SiS2F5 (C2/m)

SiS2F5 was derived from SiSe2F5 (P-1) by replacing Se by S.

We optimised the atoms and lattice with plane-wave r2SCAN+D3(BJ) in our DFT code, keeping the symmetry. For comparison we relaxed it with the hybrid HSE06+D3(BJ) (our DFT code) and rVV10 (our DFT code).

Computing times, on virtual CPUs of a shared AMD EPYC server
Method | k-points | One run
r2SCAN+D3(BJ) (our DFT code) | 11×8×11 | 2.1 min on 1 CPU
rVV10 (our DFT code) | 11×8×11 | 74 s on 1 CPU
MS-B86bl (VASP) | 11×8×11 | not given
HSE06+D3(BJ) (our DFT code) | 9×7×9 | 43 s on 6 CPUs
One run is the wall time to compute the 8-atom cell from scratch, at fixed geometry with those k-points, plus any analysis of its bands, orbitals and charges, which differs between methods.

A machine-learned potential finds that this structure, once disturbed, distorts and gains at least 21 meV per atom. The formation energy's elemental references include the S8 molecule. HSE06+D3(BJ) (our DFT code): In tests on layered crystals, this functional made a layer's own lattice about 1% too small, and put the layers about 3% too close. HSE06+D3(BJ) tends to make a metal's bands too wide and its moments too large, so a GGA is often nearer to measurement. The density of states is a broadened average over interpolated bands, and can be 20% or more from the value at the Fermi level itself.

The crystal is monoclinic (C2/m). Its primitive cell in POSCAR format:
SiS2F5
1.0
3.3905 0.0714 -0.0516
-0.113 5.4082 0.0624
-1.5921 -0.4603 6.2124
F Si S
5 1 2
Direct
0.5 0 0
0.0535 0.289 0.1069
0.9465 0.711 0.8931
0.1233 0.8941 0.2466
0.8767 0.1059 0.7534
0 0 0
0.3001 0.4874 0.6002
0.6999 0.5126 0.3998

At 0 K, r2SCAN+D3(BJ) finds no imaginary vibration at the zone centre, though rVV10 finds a vibration that is very soft or unstable.

Property | Method and value
Formation energy (eV/atom) | r2SCAN+D3(BJ) gives −2.244, HSE06+D3(BJ) gives −2.141, rVV10 gives −2.145
Volume per atom (Å³) | r2SCAN+D3(BJ) gives 14.20, HSE06+D3(BJ) gives 14.31, rVV10 gives 14.66
Density of states within 0.4 eV of E_F (states/eV per atom) | r2SCAN+D3(BJ) gives 0.14, HSE06+D3(BJ) gives 0.10, rVV10 gives 0.16

It has no band gap in r2SCAN+D3(BJ), and the states at the Fermi level are mainly S p. It has none in HSE06+D3(BJ) either.